Relaxed structures from a DFT study of interstitial Mo in Te (P3121)

They can include metastable forms and reference structures, such as a clean host or a free molecule. Learned potentials proposed many of the starting structures, and made any amorphous part.

A periodic cell (MoTe54, charge +4), relaxed in r2SCAN+rVV10:
55
Lattice="-13.4167 0 0 -6.7084 -11.6192 0 -6.7084 3.8731 11.8911" pbc="T T T"
Te -9.58 -8.855 0.008
Te -16.122 -4.86 0.022
Te -11.801 -4.969 0.053
Te -5.09 -1.052 0.057
Mo -16.332 -10.109 0.244
Te -9.548 -1.184 0.236
Te -12.024 0.043 1.936
Te -16.763 -7.887 2.013
Te -12.313 -7.781 2.02
Te -7.872 -7.758 2.026
Te -5.453 -3.916 1.979
Te -14.382 -3.781 2.019
Te -3.263 0.02 2.013
Te -10.001 -4.091 2.06
Te -7.834 0.139 2.123
Te -9.674 -6.761 3.949
Te -7.196 -2.915 3.926
Te -16.209 -2.761 3.947
Te -14.044 -6.71 3.95
Te -11.683 -2.902 4.003
Te -4.982 1.036 4.015
Te -14.005 1.159 3.978
Te -9.696 1.105 4.09
Te -18.752 -6.589 4.19
Te -14.098 -8.883 5.899
Te -20.647 -5.033 5.93
Te -13.989 -1.014 5.907
Te -22.916 -8.931 5.955
Te -18.628 -8.814 6.031
Te -11.842 -5.013 5.956
Te -16.238 -4.887 5.987
Te -18.434 -1.077 6.022
Te -9.57 -1.124 6.058
Te -12.295 -7.798 7.838
Te -21.043 -7.816 7.852
Te -16.676 -7.758 7.931
Te -14.482 -3.82 7.937
Te -9.97 -3.788 7.923
Te -12.212 0.054 7.909
Te -18.846 -3.859 7.96
Te -16.634 -0.013 7.974
Te -7.718 0.051 7.979
Te -23.217 -6.516 9.573
Te -20.751 -2.729 9.783
Te -18.431 -6.761 9.884
Te -13.959 -6.669 9.885
Te -16.264 -2.813 9.895
Te -11.736 -2.609 9.853
Te -13.965 1.088 9.9
Te -9.474 1.129 9.932
Te -18.395 1.098 9.963
Te -20.643 -4.997 11.711
Te -11.907 -4.771 11.834
Te -13.942 -1.095 11.857
Te -20.607 2.862 11.871

A periodic cell (MoTe54, charge +2), relaxed in r2SCAN+rVV10:
55
Lattice="-13.4167 0 0 -6.7084 -11.6192 0 -6.7084 3.8731 11.8911" pbc="T T T"
Te -9.556 -8.836 0.007
Te -5.213 -8.513 0.002
Te -11.79 -5.014 0.039
Te -5.031 -1.051 0.04
Te -9.513 -1.234 0.254
Mo -16.48 -10.082 0.362
Te -12.028 0.033 1.899
Te -12.35 -7.811 2.03
Te -16.722 -7.653 1.984
Te -7.844 -7.734 2.024
Te -5.458 -3.901 1.976
Te -14.385 -3.805 1.994
Te -3.2 0.019 2.008
Te -9.99 -4.133 2.067
Te -7.848 0.073 2.112
Te -7.198 -2.93 3.935
Te -16.18 -2.772 3.928
Te -13.935 1.19 3.905
Te -9.663 -6.791 3.971
Te -14.024 -6.72 3.991
Te -11.684 -2.958 3.989
Te -4.938 1.006 3.994
Te -18.625 -6.674 4.079
Te -9.679 0.992 4.104
Te -14.117 -8.908 5.933
Te -13.964 -0.958 5.87
Te -22.871 -8.902 6
Te -18.576 -8.827 6.017
Te -20.671 -5.046 5.97
Te -11.836 -5.04 5.97
Te -16.241 -4.9 5.958
Te -9.543 -1.197 6.047
Te -18.41 -1.098 5.996
Te -12.334 -7.82 7.858
Te -16.682 -7.727 7.917
Te -14.476 -3.809 7.909
Te -12.206 0.111 7.892
Te -21.126 -7.708 7.963
Te -18.9 -3.883 7.967
Te -9.978 -3.799 7.951
Te -16.631 -0.026 7.972
Te -7.723 0.012 7.961
Te -23.348 -6.539 9.71
Te -20.756 -2.778 9.827
Te -11.751 -2.557 9.805
Te -18.437 -6.727 9.889
Te -13.986 -6.627 9.876
Te -16.236 -2.818 9.884
Te -18.395 1.028 9.933
Te -9.476 1.145 9.882
Te -13.966 1.163 9.868
Te -20.733 -5.055 11.768
Te -20.644 2.887 11.829
Te -22.85 -0.964 11.876
Te -13.956 -1.016 11.853

A periodic cell (MoTe54, charge +2, atomic moments summing to 1.7 μB), relaxed in r2SCAN+rVV10:
55
Lattice="-13.4167 0 0 -6.7084 -11.6192 0 -6.7084 3.8731 11.8911" pbc="T T T"
Te -9.567 -8.846 0.01
Te -11.819 -5.045 0.043
Te -5.057 -1.034 0.052
Te -9.544 -1.238 0.208
Mo -16.442 -10.147 0.417
Te -7.841 -7.756 2.017
Te -16.76 -7.686 1.991
Te -5.478 -3.894 1.976
Te -14.396 -3.806 2.004
Te -11.993 0.025 1.967
Te -3.229 0.03 2.017
Te -12.306 -7.801 2.062
Te -10.011 -4.125 2.051
Te -7.891 0.082 2.161
Te -7.23 -2.935 3.935
Te -16.186 -2.764 3.931
Te -13.936 1.18 3.919
Te -9.645 -6.787 3.965
Te -14.018 -6.749 3.989
Te -11.706 -2.924 3.954
Te -4.974 1.02 3.996
Te -18.612 -6.667 4.055
Te -9.672 1.069 4.16
Te -20.685 -5.051 5.939
Te -11.835 -4.997 5.946
Te -13.959 -0.964 5.881
Te -22.917 -8.933 5.98
Te -14.089 -8.889 5.971
Te -18.578 -8.792 6.024
Te -16.256 -4.896 5.96
Te -18.447 -1.104 5.989
Te -9.586 -1.13 6.048
Te -10.003 -3.719 7.849
Te -21.102 -7.8 7.934
Te -12.229 -7.795 7.898
Te -16.666 -7.707 7.946
Te -18.912 -3.884 7.947
Te -14.496 -3.816 7.914
Te -12.194 0.104 7.904
Te -16.67 -0.045 7.964
Te -7.715 0.026 7.987
Te -23.159 -6.543 9.642
Te -11.721 -2.559 9.743
Te -20.766 -2.773 9.788
Te -18.43 -6.724 9.901
Te -13.931 -6.658 9.887
Te -16.252 -2.829 9.89
Te -18.435 0.989 9.921
Te -13.97 1.107 9.892
Te -9.46 1.156 9.919
Te -20.738 -4.995 11.75
Te -11.903 -4.672 11.82
Te -22.866 -0.955 11.884
Te -13.967 -1.048 11.868
Te -20.605 2.885 11.869

A periodic cell (MoTe54), relaxed in r2SCAN+rVV10:
55
Lattice="-13.4167 0 0 -6.7084 -11.6192 0 -6.7084 3.8731 11.8911" pbc="T T T"
Te -9.549 -8.811 0.022
Te -11.875 -5.085 0.016
Te -16.203 -4.886 0.008
Te -13.941 -1.038 0.011
Te -5.082 -1.002 0.065
Mo -16.137 -10.065 0.421
Te -16.669 -7.667 1.965
Te -12.264 -7.731 2.014
Te -7.781 -7.73 2.028
Te -10.029 -3.989 1.966
Te -5.527 -3.851 1.995
Te -14.439 -3.844 2.006
Te -12.096 0.023 1.99
Te -3.222 0.044 2.023
Te -7.961 0.113 2.242
Te -14.036 -6.741 3.945
Te -11.722 -2.89 3.931
Te -7.31 -2.882 3.933
Te -13.946 1.048 3.934
Te -9.538 -6.725 3.965
Te -16.205 -2.808 3.953
Te -4.915 1.103 3.989
Te -18.574 -6.683 4.094
Te -9.739 1.072 4.216
Te -14.122 -8.912 5.938
Te -20.716 -4.992 5.946
Te -11.793 -4.958 5.939
Te -14 -1.047 5.933
Te -22.889 -8.844 5.998
Te -18.616 -8.808 6.032
Te -16.268 -4.966 5.977
Te -18.478 -1.064 5.952
Te -9.597 -1.074 6.065
Te -12.328 -7.817 7.85
Te -16.648 -7.725 7.933
Te -18.919 -3.835 7.928
Te -14.486 -3.835 7.928
Te -9.967 -3.819 7.901
Te -12.175 0.076 7.91
Te -21.088 -7.715 7.985
Te -16.737 -0.026 7.961
Te -7.725 0.089 8.002
Te -23.272 -6.83 9.742
Te -20.723 -2.756 9.807
Te -11.677 -2.656 9.781
Te -18.389 -6.706 9.892
Te -13.976 -6.704 9.872
Te -16.241 -2.826 9.896
Te -18.561 0.933 9.885
Te -13.964 1.117 9.866
Te -9.489 1.148 9.918
Te -20.628 -5.086 11.738
Te -16.189 2.749 11.794
Te -11.754 -4.745 11.873
Te -13.98 -1.019 11.871

A periodic cell (MoTe54, atomic moments summing to 1.5 μB), relaxed in r2SCAN+rVV10:
55
Lattice="-13.4167 0 0 -6.7084 -11.6192 0 -6.7084 3.8731 11.8911" pbc="T T T"
Te -9.553 -8.816 0.037
Te -13.936 -0.996 0.004
Te -5.069 -0.997 0.044
Te -11.821 -5.135 0.082
Te -9.559 -1.249 0.144
Mo -16.426 -10.156 0.31
Te -16.638 -7.649 2
Te -9.987 -4.12 2.039
Te -5.499 -3.86 1.98
Te -14.421 -3.832 1.997
Te -12.07 0.037 1.964
Te -3.24 0.041 2.021
Te -12.17 -7.773 2.11
Te -7.743 -7.742 2.05
Te -7.943 0.092 2.134
Te -11.698 -2.938 3.935
Te -16.182 -2.791 3.942
Te -13.935 1.127 3.928
Te -13.972 -6.753 3.977
Te -18.472 -6.682 4.017
Te -9.499 -6.738 4.008
Te -7.25 -2.934 3.951
Te -4.973 1.075 3.99
Te -9.7 1.073 4.138
Te -11.82 -4.989 5.939
Te -13.963 -0.985 5.913
Te -22.906 -8.885 6.019
Te -14.098 -8.897 5.96
Te -18.543 -8.791 6.02
Te -20.745 -5.085 5.952
Te -16.259 -4.94 5.964
Te -18.464 -1.093 5.973
Te -9.57 -1.114 6.03
Te -9.973 -3.705 7.832
Te -12.287 -7.805 7.901
Te -18.948 -3.912 7.928
Te -14.486 -3.83 7.926
Te -12.195 0.152 7.9
Te -21.154 -7.75 8.004
Te -16.659 -7.699 7.958
Te -16.712 -0.039 7.971
Te -7.733 0.038 7.974
Te -23.291 -6.565 9.614
Te -11.705 -2.575 9.72
Te -20.76 -2.851 9.822
Te -18.454 -6.663 9.903
Te -13.988 -6.655 9.885
Te -16.233 -2.835 9.901
Te -18.476 0.933 9.944
Te -9.473 1.147 9.897
Te -14.001 1.174 9.873
Te -20.792 -5.066 11.749
Te -11.836 -4.691 11.819
Te -22.9 -0.983 11.884
Te -13.968 -1.012 11.869

A periodic cell (MoTe54, charge -2), relaxed in r2SCAN+rVV10:
55
Lattice="-13.4167 0 0 -6.7084 -11.6192 0 -6.7084 3.8731 11.8911" pbc="T T T"
Te -9.49 -8.76 0.046
Te -11.847 -5.107 0.05
Te -16.243 -5.021 0.035
Te -14.022 -1.077 -0.001
Te -5.079 -0.957 0.053
Mo -16.122 -10.051 0.338
Te -16.604 -7.748 1.962
Te -10.005 -3.958 1.982
Te -14.483 -3.892 2.001
Te -5.519 -3.84 2.019
Te -12.203 0 2.001
Te -3.215 0.051 2.02
Te -12.092 -7.709 2.053
Te -7.668 -7.672 2.095
Te -8.012 0.153 2.23
Te -13.976 -6.773 3.894
Te -11.761 -2.9 3.926
Te -9.484 -6.674 3.993
Te -16.225 -2.865 3.967
Te -7.317 -2.871 3.961
Te -14.003 1.034 3.965
Te -4.908 1.121 3.987
Te -18.557 -6.644 4.16
Te -9.819 1.148 4.191
Te -14.117 -8.92 5.931
Te -11.825 -4.99 5.909
Te -18.474 -1.074 5.949
Te -22.877 -8.83 6.033
Te -20.8 -5.078 5.975
Te -16.28 -5.05 5.992
Te -14.034 -1.07 5.968
Te -9.613 -1.053 6.029
Te -18.598 -8.748 6.061
Te -12.34 -7.812 7.859
Te -18.916 -3.832 7.916
Te -14.464 -3.841 7.934
Te -9.919 -3.838 7.865
Te -12.148 0.069 7.926
Te -21.007 -7.692 7.959
Te -16.566 -7.691 7.985
Te -16.722 0 7.97
Te -7.734 0.091 7.992
Te -23.372 -6.828 9.72
Te -14.088 -6.698 9.838
Te -20.72 -2.744 9.779
Te -11.664 -2.701 9.769
Te -13.955 1.19 9.838
Te -18.409 -6.631 9.886
Te -16.22 -2.807 9.893
Te -18.573 0.928 9.888
Te -9.524 1.116 9.895
Te -20.637 -5.071 11.677
Te -11.738 -4.849 11.813
Te -16.188 2.747 11.792
Te -13.976 -0.965 11.875

A periodic cell (MoTe54, charge -2, atomic moments summing to 1.4 μB), relaxed in r2SCAN+rVV10:
55
Lattice="-13.4167 0 0 -6.7084 -11.6192 0 -6.7084 3.8731 11.8911" pbc="T T T"
Te -9.523 -8.769 0.042
Te -16.251 -5.025 0.047
Te -7.276 -4.891 0.009
Te -14.026 -1.09 0.01
Te -11.861 -5.123 0.052
Te -5.088 -0.968 0.057
Mo -16.095 -10.076 0.323
Te -16.543 -7.792 1.933
Te -10.012 -3.969 1.988
Te -14.475 -3.888 2.002
Te -5.508 -3.845 2.019
Te -12.193 0.002 2.004
Te -3.22 0.062 2.022
Te -12.059 -7.699 2.074
Te -7.655 -7.659 2.111
Te -7.999 0.152 2.237
Te -13.999 -6.796 3.878
Te -11.755 -2.888 3.924
Te -7.312 -2.864 3.948
Te -9.457 -6.648 4.003
Te -16.222 -2.855 3.966
Te -13.991 1.043 3.962
Te -4.918 1.134 3.985
Te -18.531 -6.619 4.141
Te -9.79 1.137 4.197
Te -14.13 -8.931 5.938
Te -11.834 -4.977 5.914
Te -18.474 -1.065 5.941
Te -22.903 -8.818 6.011
Te -16.303 -5.048 5.975
Te -7.415 -4.987 5.966
Te -14.025 -1.07 5.963
Te -9.606 -1.043 6.044
Te -18.611 -8.726 6.06
Te -12.352 -7.802 7.851
Te -18.913 -3.824 7.893
Te -14.469 -3.837 7.934
Te -9.93 -3.828 7.868
Te -12.158 0.077 7.926
Te -21.036 -7.692 7.977
Te -16.591 -7.693 7.968
Te -16.727 0.008 7.964
Te -7.73 0.105 8.008
Te -23.304 -6.84 9.662
Te -14.079 -6.705 9.848
Te -20.727 -2.745 9.759
Te -11.663 -2.725 9.797
Te -18.431 -6.63 9.901
Te -16.22 -2.817 9.899
Te -18.573 0.925 9.885
Te -13.951 1.123 9.867
Te -9.523 1.121 9.923
Te -20.624 -5.038 11.67
Te -11.753 -4.868 11.82
Te -16.209 2.725 11.79

A periodic cell (MoTe54, charge -4), relaxed in r2SCAN+rVV10:
55
Lattice="-13.4167 0 0 -6.7084 -11.6192 0 -6.7084 3.8731 11.8911" pbc="T T T"
Te -16.443 -5.276 0.027
Te -11.791 -4.922 0.003
Te -7.327 -4.844 0.019
Te -9.765 -0.98 0.047
Te -5.079 -0.933 0.01
Te -18.64 -9.32 0.108
Mo -15.915 -9.814 0.735
Te -14.528 -3.809 1.911
Te -7.626 -7.723 2.031
Te -16.196 -7.496 2.027
Te -9.996 -3.768 2.038
Te -5.537 -3.802 2.02
Te -12.144 -0.12 1.983
Te -3.142 0.062 2.003
Te -11.925 -7.529 2.089
Te -7.444 0.186 2.131
Te -16.206 -10.365 3.669
Te -18.531 -6.752 3.907
Te -16.262 -2.867 3.905
Te -13.993 0.942 3.935
Te -9.434 -6.637 4.031
Te -13.621 -6.506 4.039
Te -7.31 -2.829 4.009
Te -11.743 -2.736 3.974
Te -4.809 1.163 4.011
Te -14.203 -9.03 5.867
Te -18.625 -8.825 5.891
Te -16.315 -5.007 5.91
Te -22.993 -8.89 6.022
Te -20.812 -5.091 5.969
Te -9.817 -1.306 5.966
Te -18.498 -1.129 5.999
Te -14.075 -1.101 5.96
Te -11.824 -5.209 6.069
Te -16.684 -7.638 7.835
Te -7.986 0.035 7.814
Te -12.457 -7.957 7.888
Te -14.414 -3.814 7.941
Te -18.916 -3.719 7.916
Te -21.156 -7.629 8.008
Te -16.683 0.057 7.968
Te -12.139 0.106 7.978
Te -10.049 -3.928 8.113
Te -9.761 1.039 9.748
Te -14.248 -6.926 9.802
Te -18.413 -6.54 9.793
Te -20.65 -2.581 9.814
Te -18.617 1.033 9.822
Te -16.146 -2.74 9.866
Te -13.997 1.21 9.875
Te -23.198 -6.568 9.973
Te -11.817 -2.989 10.031
Te -20.434 -4.916 11.794
Te -7.64 2.449 11.775
Te -16.177 -4.899 11.887

A periodic cell (MoTe54, charge -4, atomic moments summing to 1.5 μB), relaxed in r2SCAN+rVV10:
55
Lattice="-13.4167 0 0 -6.7084 -11.6192 0 -6.7084 3.8731 11.8911" pbc="T T T"
Te -9.476 -8.777 0.014
Te -11.78 -4.91 0.017
Te -5.096 -0.934 0.021
Te -18.62 -9.349 0.109
Te -9.763 -0.953 0.051
Mo -15.889 -9.838 0.82
Te -16.326 -7.395 1.927
Te -14.497 -3.767 1.911
Te -7.627 -7.71 2.042
Te -5.542 -3.809 1.997
Te -9.984 -3.735 2.03
Te -12.114 -0.073 2.039
Te -3.135 0.076 2.026
Te -11.902 -7.514 2.167
Te -7.395 0.149 2.157
Te -16.159 -10.318 3.693
Te -16.251 -2.859 3.906
Te -14.013 0.948 3.947
Te -18.526 -6.751 3.971
Te -9.436 -6.644 4.027
Te -13.701 -6.483 4.002
Te -7.297 -2.863 3.993
Te -11.735 -2.713 3.97
Te -4.83 1.173 4.032
Te -14.227 -9.014 5.828
Te -18.64 -8.837 5.945
Te -16.309 -5.004 5.893
Te -23.016 -8.949 6.008
Te -20.786 -5.157 5.984
Te -11.86 -5.208 6.037
Te -9.813 -1.305 5.958
Te -18.529 -1.171 6.019
Te -14.091 -1.122 5.966
Te -7.961 0.009 7.794
Te -12.437 -7.942 7.896
Te -16.672 -7.639 7.864
Te -18.888 -3.756 7.929
Te -21.111 -7.667 7.991
Te -14.397 -3.797 7.957
Te -16.701 0.056 7.979
Te -12.147 0.089 7.969
Te -10.053 -3.97 8.054
Te -9.75 1.007 9.736
Te -14.228 -6.925 9.803
Te -18.42 -6.53 9.819
Te -20.68 -2.611 9.78
Te -18.636 1.038 9.823
Te -14.003 1.223 9.848
Te -23.15 -6.585 9.932
Te -16.152 -2.737 9.873
Te -11.83 -3.009 9.972
Te -20.424 -4.861 11.82
Te -9.756 -1.343 11.811
Te -7.645 2.453 11.8
Te -14.037 -0.99 11.888

A periodic cell (MoTe54, charge -3, atomic moments summing to 0.9 μB), relaxed in r2SCAN+rVV10:
55
Lattice="-13.4167 0 0 -6.7084 -11.6192 0 -6.7084 3.8731 11.8911" pbc="T T T"
Te -9.471 -8.765 0.014
Te -7.321 -4.839 0.008
Te -9.786 -0.929 0.022
Te -5.081 -0.922 0.033
Te -18.618 -9.332 0.068
Mo -15.911 -9.821 0.811
Te -14.499 -3.805 1.929
Te -7.631 -7.719 2.027
Te -16.302 -7.416 1.995
Te -5.538 -3.796 2.01
Te -10.012 -3.733 2.002
Te -12.154 -0.116 1.976
Te -3.13 0.063 2.031
Te -11.955 -7.521 2.132
Te -7.434 0.183 2.175
Te -16.23 -10.365 3.675
Te -18.48 -6.755 3.938
Te -16.243 -2.868 3.914
Te -13.983 0.946 3.936
Te -9.416 -6.67 4.022
Te -13.694 -6.526 4.029
Te -7.311 -2.846 3.994
Te -11.759 -2.75 3.961
Te -4.791 1.159 4.046
Te -14.237 -9.027 5.861
Te -18.603 -8.842 5.931
Te -16.28 -4.995 5.933
Te -9.841 -1.316 5.945
Te -22.949 -8.874 6.031
Te -11.837 -5.201 6.049
Te -20.744 -5.088 5.951
Te -18.481 -1.093 5.985
Te -14.072 -1.093 5.96
Te -7.992 0.003 7.792
Te -12.462 -7.948 7.884
Te -16.684 -7.68 7.875
Te -14.424 -3.836 7.946
Te -18.914 -3.728 7.912
Te -21.115 -7.636 8.012
Te -10.064 -3.946 8.05
Te -16.686 0.066 7.976
Te -12.166 0.067 7.963
Te -14.244 -6.94 9.812
Te -18.414 -6.576 9.84
Te -20.684 -2.598 9.781
Te -18.636 1.035 9.805
Te -9.744 0.983 9.752
Te -23.182 -6.571 9.915
Te -16.16 -2.763 9.877
Te -13.998 1.189 9.878
Te -11.801 -3.025 10.003
Te -20.444 -4.871 11.809
Te -7.613 2.479 11.802
Te -9.712 -1.309 11.886
Te -18.507 -1.023 11.884

A periodic cell (MoTe54, charge -3, atomic moments summing to 2.2 μB), relaxed in r2SCAN+rVV10:
55
Lattice="-13.4167 0 0 -6.7084 -11.6192 0 -6.7084 3.8731 11.8911" pbc="T T T"
Te -9.503 -8.786 0.002
Te -11.781 -4.895 0.021
Te -7.317 -4.905 0
Te -18.64 -9.316 0.126
Te -9.666 -1.004 0.064
Mo -15.94 -9.759 0.857
Te -16.342 -7.31 1.941
Te -14.486 -3.759 1.918
Te -7.652 -7.742 2.047
Te -9.991 -3.758 2.042
Te -5.541 -3.828 2
Te -12.256 -0.075 2.04
Te -3.243 0.067 1.986
Te -7.508 0.085 2.102
Te -11.922 -7.503 2.174
Te -16.225 -10.276 3.674
Te -16.249 -2.848 3.904
Te -18.526 -6.726 3.982
Te -9.457 -6.689 4.03
Te -13.72 -6.454 3.997
Te -7.307 -2.921 4.013
Te -11.723 -2.744 3.995
Te -14.071 0.956 3.974
Te -5.003 1.128 3.96
Te -14.214 -8.973 5.849
Te -18.605 -8.803 5.945
Te -16.291 -4.98 5.899
Te -23.042 -8.957 5.988
Te -20.766 -5.198 5.983
Te -9.756 -1.291 5.95
Te -18.567 -1.196 5.999
Te -14.084 -1.134 5.986
Te -11.842 -5.193 6.051
Te -7.9 0.025 7.776
Te -12.399 -7.899 7.896
Te -21.01 -7.74 7.944
Te -16.627 -7.607 7.888
Te -18.878 -3.739 7.943
Te -12.128 0.025 7.936
Te -14.384 -3.8 7.969
Te -16.739 0.072 7.952
Te -10.007 -4.025 8.08
Te -9.691 1.028 9.718
Te -14.211 -6.881 9.798
Te -18.44 -6.527 9.803
Te -20.677 -2.577 9.762
Te -13.953 1.146 9.845
Te -16.144 -2.745 9.876
Te -18.582 1.093 9.852
Te -23.025 -6.629 9.96
Te -11.778 -3.044 10.007
Te -20.456 -4.786 11.846
Te -9.728 -1.287 11.794
Te -7.629 2.49 11.814
Te -11.819 2.893 11.887

A periodic cell (MoTe54, charge -1, atomic moments summing to 0.7 μB), relaxed in r2SCAN+rVV10:
55
Lattice="-13.4167 0 0 -6.7084 -11.6192 0 -6.7084 3.8731 11.8911" pbc="T T T"
Te -9.53 -8.799 0.035
Te -11.87 -5.106 0.036
Te -16.212 -4.924 0.014
Te -13.953 -1.037 0.008
Te -5.079 -0.989 0.063
Mo -16.146 -10.065 0.386
Te -16.66 -7.696 1.962
Te -12.18 -7.724 2.041
Te -10.022 -3.993 1.975
Te -14.451 -3.859 2.007
Te -5.52 -3.846 2.006
Te -12.113 0.027 1.989
Te -3.211 0.044 2.023
Te -7.726 -7.716 2.057
Te -7.99 0.126 2.23
Te -14.011 -6.765 3.922
Te -11.732 -2.895 3.928
Te -7.311 -2.885 3.942
Te -13.962 1.054 3.942
Te -9.498 -6.703 3.98
Te -16.206 -2.829 3.961
Te -4.916 1.113 3.978
Te -18.541 -6.663 4.126
Te -9.77 1.111 4.204
Te -14.116 -8.916 5.94
Te -11.81 -4.97 5.929
Te -18.476 -1.066 5.942
Te -14.006 -1.044 5.941
Te -22.887 -8.839 6.011
Te -18.606 -8.775 6.05
Te -20.761 -5.032 5.962
Te -16.267 -5.001 5.985
Te -9.602 -1.053 6.05
Te -12.331 -7.801 7.857
Te -18.926 -3.849 7.917
Te -14.482 -3.839 7.932
Te -9.951 -3.83 7.88
Te -12.172 0.084 7.914
Te -21.054 -7.71 7.977
Te -16.614 -7.709 7.959
Te -16.737 -0.021 7.961
Te -7.724 0.089 8.001
Te -23.325 -6.83 9.732
Te -20.727 -2.773 9.792
Te -11.667 -2.664 9.77
Te -18.405 -6.678 9.896
Te -14.042 -6.699 9.853
Te -16.238 -2.825 9.898
Te -18.566 0.924 9.887
Te -9.496 1.147 9.915
Te -13.97 1.151 9.861
Te -20.65 -5.089 11.721
Te -11.749 -4.787 11.817
Te -16.208 2.734 11.804
Te -13.976 -0.997 11.877

A periodic cell (MoTe54, charge -1, atomic moments summing to 2.3 μB), relaxed in r2SCAN+rVV10:
55
Lattice="-13.4167 0 0 -6.7084 -11.6192 0 -6.7084 3.8731 11.8911" pbc="T T T"
Te -16.22 -4.936 0.038
Te -7.267 -4.901 0.012
Te -13.969 -1.033 0.023
Te -5.081 -0.979 0.049
Te -9.538 -8.798 0.056
Te -11.822 -5.169 0.116
Te -9.575 -1.247 0.105
Mo -16.306 -10.149 0.209
Te -16.59 -7.843 1.92
Te -14.455 -3.872 2.022
Te -5.499 -3.855 2.016
Te -12.134 0.041 1.991
Te -3.255 0.056 2.028
Te -12.087 -7.761 2.139
Te -7.67 -7.705 2.102
Te -9.993 -4.098 2.053
Te -7.953 0.096 2.121
Te -11.723 -2.932 3.942
Te -13.975 1.102 3.946
Te -13.966 -6.788 3.962
Te -9.45 -6.691 4.031
Te -7.274 -2.888 3.971
Te -16.207 -2.822 3.968
Te -4.997 1.11 3.99
Te -18.468 -6.616 4.056
Te -9.75 1.157 4.081
Te -11.825 -4.995 5.94
Te -13.975 -1.001 5.94
Te -14.115 -8.921 5.954
Te -22.913 -8.848 6.021
Te -18.551 -8.717 5.997
Te -20.79 -5.018 5.965
Te -16.294 -4.992 5.97
Te -18.48 -1.064 5.978
Te -9.62 -1.054 6.006
Te -9.959 -3.647 7.809
Te -12.276 -7.805 7.908
Te -18.934 -3.881 7.918
Te -14.495 -3.845 7.94
Te -12.19 0.143 7.911
Te -21.08 -7.745 7.972
Te -16.606 -7.714 7.971
Te -16.717 -0.018 7.979
Te -7.766 0.057 7.984
Te -23.257 -6.543 9.489
Te -11.713 -2.604 9.733
Te -20.729 -2.833 9.822
Te -14.047 -6.709 9.867
Te -18.448 -6.647 9.892
Te -16.225 -2.843 9.918
Te -13.991 1.127 9.891
Te -9.5 1.106 9.928
Te -18.477 0.938 9.956
Te -20.703 -5.072 11.699
Te -11.839 -4.763 11.76

A periodic cell (MoTe54, charge +1, atomic moments summing to 0.8 μB), relaxed in r2SCAN+rVV10:
55
Lattice="-13.4167 0 0 -6.7084 -11.6192 0 -6.7084 3.8731 11.8911" pbc="T T T"
Te -9.557 -8.81 0.043
Te -5.062 -1.019 0.04
Te -11.749 -5.112 0.127
Te -9.649 -1.257 0.204
Mo -16.735 -10.152 0.301
Te -12.062 0.025 1.923
Te -16.46 -7.77 1.952
Te -5.449 -3.897 1.98
Te -14.427 -3.808 1.984
Te -3.227 0.042 2.011
Te -7.958 0.144 2.048
Te -7.71 -7.723 2.056
Te -9.913 -4.111 2.102
Te -12.03 -7.741 2.191
Te -18.421 -6.781 3.858
Te -16.203 -2.776 3.929
Te -13.954 1.204 3.917
Te -13.827 -6.703 4.017
Te -9.472 -6.709 4.033
Te -11.667 -2.956 3.979
Te -7.191 -2.93 3.951
Te -4.974 1.037 3.983
Te -9.667 1.109 4.104
Te -14.086 -8.865 5.943
Te -20.704 -5.072 5.943
Te -16.293 -4.923 5.936
Te -13.973 -0.948 5.875
Te -22.891 -8.891 6.019
Te -18.571 -8.78 5.978
Te -11.822 -5.032 5.964
Te -18.438 -1.1 5.996
Te -9.55 -1.117 6.034
Te -21.069 -7.754 7.933
Te -12.303 -7.772 7.933
Te -16.694 -7.687 7.94
Te -14.523 -3.821 7.913
Te -9.966 -3.71 7.908
Te -12.201 0.131 7.904
Te -18.925 -3.897 7.977
Te -16.653 -0.031 7.98
Te -7.745 0.034 7.967
Te -23.243 -6.492 9.619
Te -11.764 -2.603 9.768
Te -18.472 -6.666 9.924
Te -14.119 -6.679 9.868
Te -20.743 -2.837 9.864
Te -16.237 -2.814 9.91
Te -13.962 1.129 9.891
Te -9.52 1.125 9.893
Te -18.411 0.945 9.967
Te -12.123 -4.818 11.704
Te -7.317 2.842 11.828
Te -20.882 -4.964 11.862
Te -22.911 -1.008 11.884
Te -13.969 -1.041 11.88

A periodic cell (MoTe54, charge +1, atomic moments summing to 2.4 μB), relaxed in r2SCAN+rVV10:
55
Lattice="-13.4167 0 0 -6.7084 -11.6192 0 -6.7084 3.8731 11.8911" pbc="T T T"
Te -9.564 -8.826 0.033
Te -13.94 -1.004 0.009
Te -11.816 -5.061 0.059
Te -5.07 -1.013 0.055
Te -9.534 -1.237 0.18
Mo -16.319 -10.147 0.322
Te -7.783 -7.757 2.037
Te -16.703 -7.684 1.998
Te -10.006 -4.098 2.046
Te -5.495 -3.887 1.978
Te -14.425 -3.826 2
Te -12.105 0.045 1.988
Te -3.24 0.03 2.027
Te -12.157 -7.752 2.112
Te -7.887 0.074 2.148
Te -11.725 -2.891 3.929
Te -7.25 -2.942 3.946
Te -16.201 -2.797 3.941
Te -13.962 1.108 3.94
Te -9.55 -6.751 4
Te -18.531 -6.68 4.04
Te -13.995 -6.746 3.955
Te -4.966 1.073 4.008
Te -9.689 1.071 4.122
Te -20.731 -5.055 5.943
Te -11.831 -4.965 5.926
Te -13.985 -1.014 5.922
Te -22.919 -8.892 6.019
Te -14.11 -8.874 5.954
Te -18.567 -8.791 6.011
Te -16.261 -4.93 5.968
Te -18.464 -1.081 5.984
Te -9.589 -1.095 6.031
Te -9.989 -3.719 7.819
Te -12.274 -7.794 7.883
Te -18.926 -3.893 7.919
Te -14.493 -3.84 7.931
Te -12.215 0.101 7.915
Te -21.104 -7.769 7.973
Te -16.672 -7.716 7.971
Te -16.702 -0.028 7.976
Te -7.736 0.05 7.972
Te -23.192 -6.604 9.581
Te -11.697 -2.607 9.728
Te -20.746 -2.788 9.773
Te -18.446 -6.686 9.916
Te -13.984 -6.678 9.871
Te -16.252 -2.837 9.896
Te -18.456 0.977 9.94
Te -13.982 1.102 9.9
Te -9.481 1.137 9.914
Te -20.716 -4.905 11.789
Te -11.841 -4.748 11.781
Te -13.978 -1.059 11.881
Te -22.895 -0.982 11.884
